Relaxed structures: Fe5Co4Pd

In Fe5Co4Pd, every Fe atom was replaced by Mn, Ni or Pt. Each began in the structure of Fe5Co4Pd, and the atoms and the lattice relaxed within its symmetry.

Pt5Co4Pd (P4/m), held on the lattice of Fe5Co4Pd, spin-polarized, relaxed in PBEsol (VASP):
{"group": "P4/m", "cell": {"a": 6.372, "c": 2.819}, "sites": [["Co", "4k", 0.2101, 0.6141, 0.5], ["Pd", "1b", 0, 0, 0.5], ["Pt", "1c", 0.5, 0.5, 0], ["Pt", "4j", 0.0995, 0.3225, 0]]}
